Computed properties of Cr4ZnGeC2 (P-6m2)

The starting structure is that of Cr2AlC (P6_3/mmc), with Al replaced by equal parts of Zn and Ge in one ordered arrangement.

VASP relaxed the cell in PBEsol, with PBE PAW potentials (C, Cr_pv, Zn, Ge_d), a 520 eV cutoff, Gaussian smearing of 0.1 eV. A copy was also relaxed with the machine-learned potential SevenNet-l3i5.

Computing times, on virtual CPUs of a shared server
Method | k-points | One run
PBEsol (VASP) | 14×14×3 | 96 s on 2 CPUs
TPSS (VASP) | 14×14×3 | 9.4 min on 2 CPUs
SevenNet-l3i5 | n/a | under 1 s on 1 CPU
One run is the wall time to compute the 8-atom cell from scratch, at fixed geometry with those k-points, plus any analysis of its bands, orbitals and charges, which differs between methods.

The density of states is a broadened average over interpolated bands, and can be 20% or more from the value at the Fermi level itself. The properties listed below are for a state with no moment on Cr. The formation energy's elemental references include diamond-cubic C.

data_Cr4ZnGeC2
_symmetry_space_group_name_H-M 'P-6m2'
_symmetry_Int_Tables_number 187
_cell_length_a 2.854
_cell_length_b 2.854
_cell_length_c 12.212
_cell_angle_alpha 90
_cell_angle_beta 90
_cell_angle_gamma 120
loop_
_atom_site_label
_atom_site_fract_x
_atom_site_fract_y
_atom_site_fract_z
C1 0 0 0.2464
Cr1 0.3333 0.6667 0.1588
Cr2 0.6667 0.3333 0.3286
Zn1 0.3333 0.6667 0.5
Ge1 0.6667 0.3333 0

At 0 K, SevenNet-l3i5 finds no imaginary vibration in a supercell of 32 atoms.

Property | PBEsol | SevenNet-l3i5
Formation energy (eV/atom) | −0.121 | −0.177
Volume per atom (Å³) | 10.77 | 11.12
Bulk modulus (GPa) | n/a | 150
Density of states at E_F (states/eV per atom) | 0.82 | n/a

It has no band gap in PBEsol, and the states at the Fermi level are mainly Cr d.